Relaxed structures: In

In pure In, every In atom was replaced by Al, Zn or Sn. Each began in the structure of In, and the atoms and the lattice relaxed within its symmetry.

In (I-43d), relaxed in LDA (GPAW):
{"group": "I-43d", "cell": {"a": 6.64}, "sites": [["In", "12b", 0, 0.25, 0.875]]}

In (I-43d), relaxed in rSCAN (VASP):
{"group": "I-43d", "cell": {"a": 6.832}, "sites": [["In", "12b", 0, 0.25, 0.875]]}

In (I-43d), relaxed in optB88-vdW (SIESTA):
{"group": "I-43d", "cell": {"a": 6.999}, "sites": [["In", "12b", 0, 0.25, 0.875]]}

Al (I-43d), unstable to distortion according to a learned potential, relaxed in LDA (GPAW):
{"group": "I-43d", "cell": {"a": 5.887}, "sites": [["Al", "12b", 0, 0.25, 0.875]]}

Al (I-43d), unstable to distortion according to a learned potential, relaxed in rSCAN (VASP):
{"group": "I-43d", "cell": {"a": 5.914}, "sites": [["Al", "12b", 0, 0.25, 0.875]]}

Al (I-43d), unstable to distortion according to a learned potential, relaxed in optB88-vdW (SIESTA):
{"group": "I-43d", "cell": {"a": 6.045}, "sites": [["Al", "12b", 0, 0.25, 0.875]]}

Zn (I-43d), unstable to distortion according to a learned potential, relaxed in r2SCAN (VASP) (doubtful):
{"group": "I-43d", "cell": {"a": 5.681}, "sites": [["Zn", "12b", 0, 0.25, 0.875]]}

Zn (I-43d), unstable to distortion according to a learned potential, relaxed in PBEsol (VASP):
{"group": "I-43d", "cell": {"a": 5.66}, "sites": [["Zn", "12b", 0, 0.25, 0.875]]}

Zn (I-43d), unstable to distortion according to a learned potential, relaxed in LDA (GPAW):
{"group": "I-43d", "cell": {"a": 5.56}, "sites": [["Zn", "12b", 0, 0.25, 0.875]]}

Zn (I-43d), unstable to distortion according to a learned potential, relaxed in rSCAN (VASP):
{"group": "I-43d", "cell": {"a": 5.685}, "sites": [["Zn", "12b", 0, 0.25, 0.875]]}

Zn (I-43d), unstable to distortion according to a learned potential, relaxed in optB88-vdW (SIESTA):
{"group": "I-43d", "cell": {"a": 5.713}, "sites": [["Zn", "12b", 0, 0.25, 0.875]]}

Sn (I-43d), unstable to distortion according to a learned potential, relaxed in r2SCAN (VASP) (doubtful):
{"group": "I-43d", "cell": {"a": 6.922}, "sites": [["Sn", "12b", 0, 0.25, 0.875]]}

Sn (I-43d), unstable to distortion according to a learned potential, relaxed in PBEsol (VASP):
{"group": "I-43d", "cell": {"a": 6.853}, "sites": [["Sn", "12b", 0, 0.25, 0.875]]}

Sn (I-43d), unstable to distortion according to a learned potential, relaxed in LDA (GPAW):
{"group": "I-43d", "cell": {"a": 6.777}, "sites": [["Sn", "12b", 0, 0.25, 0.875]]}

Sn (I-43d), unstable to distortion according to a learned potential, relaxed in rSCAN (VASP):
{"group": "I-43d", "cell": {"a": 6.932}, "sites": [["Sn", "12b", 0, 0.25, 0.875]]}

Sn (I-43d), unstable to distortion according to a learned potential, relaxed in optB88-vdW (SIESTA):
{"group": "I-43d", "cell": {"a": 7.075}, "sites": [["Sn", "12b", 0, 0.25, 0.875]]}
